Relaxed structures: AlN

Biaxial strain was applied to AlN in the (0001) plane. Positive strain is tensile. The atoms and the rest of the lattice relaxed, so that the only stress is the imposed one.

AlN (P63mc), -2% biaxial strain in the (0001) plane, relaxed in PBEsol (Quantum ESPRESSO):
{"group": "P6_3mc", "cell": {"a": 3.051, "c": 5.039}, "sites": [["Al", "2b", "1/3", "2/3", 0.002], ["N", "2b", "1/3", "2/3", 0.378]]}

AlN (P63mc), -1% biaxial strain in the (0001) plane, relaxed in PBEsol (Quantum ESPRESSO):
{"group": "P6_3mc", "cell": {"a": 3.082, "c": 5.012}, "sites": [["Al", "2b", "1/3", "2/3", 0.0005], ["N", "2b", "1/3", "2/3", 0.3795]]}

AlN (P63mc), +1% biaxial strain in the (0001) plane, relaxed in PBEsol (Quantum ESPRESSO):
{"group": "P6_3mc", "cell": {"a": 3.144, "c": 4.952}, "sites": [["Al", "2b", "1/3", "2/3", 0.9975], ["N", "2b", "1/3", "2/3", 0.3825]]}

AlN (P63mc), +2% biaxial strain in the (0001) plane, relaxed in PBEsol (Quantum ESPRESSO):
{"group": "P6_3mc", "cell": {"a": 3.175, "c": 4.92}, "sites": [["Al", "2b", "1/3", "2/3", 0.996], ["N", "2b", "1/3", "2/3", 0.384]]}

AlN (P63mc), +2% biaxial strain in the (0001) plane, other dimensions held, relaxed in PBEsol (Quantum ESPRESSO):
{"group": "P6_3mc", "cell": {"a": 3.175, "c": 4.982}, "sites": [["Al", "2b", "1/3", "2/3", 0.9974], ["N", "2b", "1/3", "2/3", 0.3826]]}
